Relaxed structures: Al2SeS

Biaxial strain was applied to Al2SeS in the (0001) plane. Positive strain is tensile. The atoms and the rest of the lattice relaxed, so that the only stress is the imposed one.

Al2SeS (P3m1), +1.5% biaxial strain in the (0001) plane, relaxed in r2SCAN+D3(BJ) (VASP):
{"group": "P3m1", "cell": {"a": 3.702, "c": 32.009}, "sites": [["Al", "1b", "1/3", "2/3", 0.3334], ["Al", "1b", "1/3", "2/3", 0.4138], ["Al", "1b", "1/3", "2/3", 0.8418], ["Al", "1b", "1/3", "2/3", 0.9222], ["Al", "1c", "2/3", "1/3", 0.0833], ["Al", "1c", "2/3", "1/3", 0.1637], ["Al", "1c", "2/3", "1/3", 0.5836], ["Al", "1c", "2/3", "1/3", 0.6639], ["S", "1b", "1/3", "2/3", 0.053], ["S", "1b", "1/3", "2/3", 0.194], ["S", "1c", "2/3", "1/3", 0.4441], ["S", "1c", "2/3", "1/3", 0.9525], ["Se", "1b", "1/3", "2/3", 0.5474], ["Se", "1b", "1/3", "2/3", 0.7001], ["Se", "1c", "2/3", "1/3", 0.2973], ["Se", "1c", "2/3", "1/3", 0.8056]]}

Al2SeS (P3m1), +1.5% biaxial strain in the (0001) plane, relaxed in PBE+D3(BJ) (VASP):
{"group": "P3m1", "cell": {"a": 3.691, "c": 31.785}, "sites": [["Al", "1b", "1/3", "2/3", 0.3335], ["Al", "1b", "1/3", "2/3", 0.4142], ["Al", "1b", "1/3", "2/3", 0.8414], ["Al", "1b", "1/3", "2/3", 0.9221], ["Al", "1c", "2/3", "1/3", 0.0832], ["Al", "1c", "2/3", "1/3", 0.164], ["Al", "1c", "2/3", "1/3", 0.5835], ["Al", "1c", "2/3", "1/3", 0.6642], ["S", "1b", "1/3", "2/3", 0.0518], ["S", "1b", "1/3", "2/3", 0.1954], ["S", "1c", "2/3", "1/3", 0.4456], ["S", "1c", "2/3", "1/3", 0.9535], ["Se", "1b", "1/3", "2/3", 0.5461], ["Se", "1b", "1/3", "2/3", 0.7017], ["Se", "1c", "2/3", "1/3", 0.296], ["Se", "1c", "2/3", "1/3", 0.8039]]}

Al2SeS (P3m1), +3% biaxial strain in the (0001) plane, relaxed in r2SCAN+D3(BJ) (VASP):
{"group": "P3m1", "cell": {"a": 3.756, "c": 31.724}, "sites": [["Al", "1b", "1/3", "2/3", 0.3331], ["Al", "1b", "1/3", "2/3", 0.4141], ["Al", "1b", "1/3", "2/3", 0.8417], ["Al", "1b", "1/3", "2/3", 0.9227], ["Al", "1c", "2/3", "1/3", 0.0829], ["Al", "1c", "2/3", "1/3", 0.164], ["Al", "1c", "2/3", "1/3", 0.5832], ["Al", "1c", "2/3", "1/3", 0.6643], ["S", "1b", "1/3", "2/3", 0.0532], ["S", "1b", "1/3", "2/3", 0.1937], ["S", "1c", "2/3", "1/3", 0.4438], ["S", "1c", "2/3", "1/3", 0.9524], ["Se", "1b", "1/3", "2/3", 0.5476], ["Se", "1b", "1/3", "2/3", 0.6999], ["Se", "1c", "2/3", "1/3", 0.2974], ["Se", "1c", "2/3", "1/3", 0.806]]}

Al2SeS (P3m1), +3% biaxial strain in the (0001) plane, relaxed in PBE+D3(BJ) (VASP):
{"group": "P3m1", "cell": {"a": 3.746, "c": 31.508}, "sites": [["Al", "1b", "1/3", "2/3", 0.3328], ["Al", "1b", "1/3", "2/3", 0.4142], ["Al", "1b", "1/3", "2/3", 0.8416], ["Al", "1b", "1/3", "2/3", 0.923], ["Al", "1c", "2/3", "1/3", 0.0827], ["Al", "1c", "2/3", "1/3", 0.1641], ["Al", "1c", "2/3", "1/3", 0.5832], ["Al", "1c", "2/3", "1/3", 0.6645], ["S", "1b", "1/3", "2/3", 0.052], ["S", "1b", "1/3", "2/3", 0.1949], ["S", "1c", "2/3", "1/3", 0.445], ["S", "1c", "2/3", "1/3", 0.9537], ["Se", "1b", "1/3", "2/3", 0.5463], ["Se", "1b", "1/3", "2/3", 0.7015], ["Se", "1c", "2/3", "1/3", 0.2959], ["Se", "1c", "2/3", "1/3", 0.8046]]}

Al2SeS (P3m1), +4.5% biaxial strain in the (0001) plane, relaxed in r2SCAN+D3(BJ) (VASP):
{"group": "P3m1", "cell": {"a": 3.811, "c": 31.43}, "sites": [["Al", "1b", "1/3", "2/3", 0.3326], ["Al", "1b", "1/3", "2/3", 0.4143], ["Al", "1b", "1/3", "2/3", 0.8418], ["Al", "1b", "1/3", "2/3", 0.9235], ["Al", "1c", "2/3", "1/3", 0.0825], ["Al", "1c", "2/3", "1/3", 0.1642], ["Al", "1c", "2/3", "1/3", 0.5828], ["Al", "1c", "2/3", "1/3", 0.6645], ["S", "1b", "1/3", "2/3", 0.0534], ["S", "1b", "1/3", "2/3", 0.1933], ["S", "1c", "2/3", "1/3", 0.4434], ["S", "1c", "2/3", "1/3", 0.9525], ["Se", "1b", "1/3", "2/3", 0.5476], ["Se", "1b", "1/3", "2/3", 0.6997], ["Se", "1c", "2/3", "1/3", 0.2974], ["Se", "1c", "2/3", "1/3", 0.8066]]}

Al2SeS (P3m1), +4.5% biaxial strain in the (0001) plane, relaxed in PBE+D3(BJ) (VASP):
{"group": "P3m1", "cell": {"a": 3.8, "c": 31.198}, "sites": [["Al", "1b", "1/3", "2/3", 0.3323], ["Al", "1b", "1/3", "2/3", 0.4144], ["Al", "1b", "1/3", "2/3", 0.8416], ["Al", "1b", "1/3", "2/3", 0.9237], ["Al", "1c", "2/3", "1/3", 0.0822], ["Al", "1c", "2/3", "1/3", 0.1644], ["Al", "1c", "2/3", "1/3", 0.5828], ["Al", "1c", "2/3", "1/3", 0.6648], ["S", "1b", "1/3", "2/3", 0.0522], ["S", "1b", "1/3", "2/3", 0.1945], ["S", "1c", "2/3", "1/3", 0.4446], ["S", "1c", "2/3", "1/3", 0.9538], ["Se", "1b", "1/3", "2/3", 0.5463], ["Se", "1b", "1/3", "2/3", 0.7013], ["Se", "1c", "2/3", "1/3", 0.2959], ["Se", "1c", "2/3", "1/3", 0.8051]]}

Al2SeS (P3m1), +4.5% biaxial strain in the (0001) plane, other dimensions held, relaxed in r2SCAN+D3(BJ) (VASP):
{"group": "P3m1", "cell": {"a": 3.811, "c": 32.262}, "sites": [["Al", "1b", "1/3", "2/3", 0.3335], ["Al", "1b", "1/3", "2/3", 0.4134], ["Al", "1b", "1/3", "2/3", 0.8427], ["Al", "1b", "1/3", "2/3", 0.9226], ["Al", "1c", "2/3", "1/3", 0.0831], ["Al", "1c", "2/3", "1/3", 0.1629], ["Al", "1c", "2/3", "1/3", 0.5839], ["Al", "1c", "2/3", "1/3", 0.6637], ["S", "1b", "1/3", "2/3", 0.0546], ["S", "1b", "1/3", "2/3", 0.1915], ["S", "1c", "2/3", "1/3", 0.442], ["S", "1c", "2/3", "1/3", 0.9511], ["Se", "1b", "1/3", "2/3", 0.5495], ["Se", "1b", "1/3", "2/3", 0.6982], ["Se", "1c", "2/3", "1/3", 0.2991], ["Se", "1c", "2/3", "1/3", 0.8083]]}

Al2SeS (P3m1), +4.5% biaxial strain in the (0001) plane, other dimensions held, relaxed in PBE+D3(BJ) (VASP):
{"group": "P3m1", "cell": {"a": 3.8, "c": 32.048}, "sites": [["Al", "1b", "1/3", "2/3", 0.3334], ["Al", "1b", "1/3", "2/3", 0.4136], ["Al", "1b", "1/3", "2/3", 0.8422], ["Al", "1b", "1/3", "2/3", 0.9224], ["Al", "1c", "2/3", "1/3", 0.0831], ["Al", "1c", "2/3", "1/3", 0.1633], ["Al", "1c", "2/3", "1/3", 0.5839], ["Al", "1c", "2/3", "1/3", 0.6641], ["S", "1b", "1/3", "2/3", 0.0535], ["S", "1b", "1/3", "2/3", 0.1929], ["S", "1c", "2/3", "1/3", 0.4433], ["S", "1c", "2/3", "1/3", 0.952], ["Se", "1b", "1/3", "2/3", 0.5482], ["Se", "1b", "1/3", "2/3", 0.6998], ["Se", "1c", "2/3", "1/3", 0.2977], ["Se", "1c", "2/3", "1/3", 0.8065]]}
